Monoclinic Al2InGaTe2Se2 from first principles

Al2InGaTe2Se2 was derived from In3GaTe2Se2 (C2; itself made from InTe by substitution) by replacing 66.7% of the In by Al in an ordered pattern.

Method
VASP relaxed the cell in PBEsol, with PBE PAW potentials (Al, Ga_d, Se, In_d, Te), a 450 eV cutoff, Gaussian smearing of 0.1 eV. A copy was also relaxed with the machine-learned potential MACE-MPA-0.

Computing times, on virtual CPUs of a shared Intel Xeon server
Method | k-points | One run
PBEsol (VASP) | 6×6×7 | 4 min on 1 CPU
r2SCAN (VASP) | 6×6×7 | 6.2 min on 2 CPUs
MACE-MPA-0 | n/a | under 1 s on 1 CPU
One run is the wall time to compute the 8-atom cell from scratch, at fixed geometry with those k-points, plus any analysis of its bands, orbitals and charges, which differs between methods.

A machine-learned potential finds that this structure, once disturbed, distorts and gains at least 40 meV per atom.

Structure
data_Al2InGaTe2Se2
_symmetry_space_group_name_H-M 'C2'
_symmetry_Int_Tables_number 5
_cell_length_a 10.139
_cell_length_b 8.115
_cell_length_c 6.316
_cell_angle_alpha 90
_cell_angle_beta 127.45
_cell_angle_gamma 90
loop_
_atom_site_label
_atom_site_fract_x
_atom_site_fract_y
_atom_site_fract_z
Ga1 0 0.5028 0
Se1 0.3361 0.838 0.084
In1 0 0.017 0
Al1 0 0.9518 0.5
Al2 0 0.487 0.5
Te1 0.3154 0.1827 0.5633

Ga has 2 Se at 2.43 and 2 Te at 2.64 Å.

Properties
Method | Formation energy (eV/atom) | Volume per atom (Å³)
PBEsol | −0.319 | 25.78
MACE-MPA-0 | −0.368 | 29.59

It has no band gap in PBEsol.

Stability
At 0 K, MACE-MPA-0 finds a vibration that is very soft or unstable.